Tetragonal BaGa4Si3 from first principles

BaGa4Si3 was built from BaGa4Al3 (P4/mmm) by replacing Al by Si.

r2SCAN: meta-GGA DFT, gave the structure
HSE06: hybrid DFT, relaxed for itself
PBEsol: plane-wave DFT, relaxed for itself
PET-OMat-S: machine-learned potential, relaxed for itself

Computing times, on virtual CPUs of a shared AMD EPYC server
Method | k-points | One run
r2SCAN | 8×8×5 | 65 s on 1 CPU
PBEsol | 8×8×5 | 39 s on 1 CPU
r2SCAN+SOC | 8×8×5 | 94 s on 1 CPU
HSE06 | 7×7×4 | 54 s on 4 CPUs
PET-OMat-S | n/a | under 1 s on 1 CPU
One run is the wall time to compute the 8-atom cell from scratch, at fixed geometry with those k-points, plus any analysis of its bands, orbitals and charges, which differs between methods.

The resistivity is only the part that phonons cause in a perfect, ordered crystal, by the Boltzmann equation with harmonic phonons and no thermal expansion. In tests, half of 74 compounds measured 1.1 to 2 times r2SCAN's value, or 1.2 to 2.1 times PBEsol's, in part from their defects. A quarter measured more, carbides often several times as much, and a few about a third less than was computed. The mean over directions is the inverse of the mean conductivity, and is near a polycrystal's value. HSE06 tends to make a metal's bands too wide and its moments too large, so a GGA is often nearer to measurement. The density of states is a broadened average over interpolated bands, and can be 20% or more from the value at the Fermi level itself.

The crystal is tetragonal, P4/mmm (No. 123), with a = 4.775 Å, c = 7.157 Å. Its sites are Si 1b (0, 0, 1/2), 2h (1/2, 1/2, 0.173); Ga 4i (0, 1/2, 0.323); Ba 1a (0, 0, 0).

At 0 K, r2SCAN finds no imaginary vibration in a supercell of 144 atoms.

Formation energy (eV/atom): r2SCAN gives −0.117, HSE06 gives −0.106, PBEsol gives −0.166, PET-OMat-S gives −0.100
Volume per atom (Å³): r2SCAN gives 20.40, HSE06 gives 20.44, PBEsol gives 19.87, PET-OMat-S gives 20.97
Resistivity from phonons at 300 K (mean over directions), in μΩ cm: r2SCAN gives 14.3, PBEsol gives 13.5
Bulk modulus (GPa): PBEsol gives 67, PET-OMat-S gives 53
Density of states at E_F (states/eV per atom): r2SCAN gives 0.28, HSE06 gives 0.21, PBEsol gives 0.32

It has no band gap in r2SCAN. It has none in HSE06 either.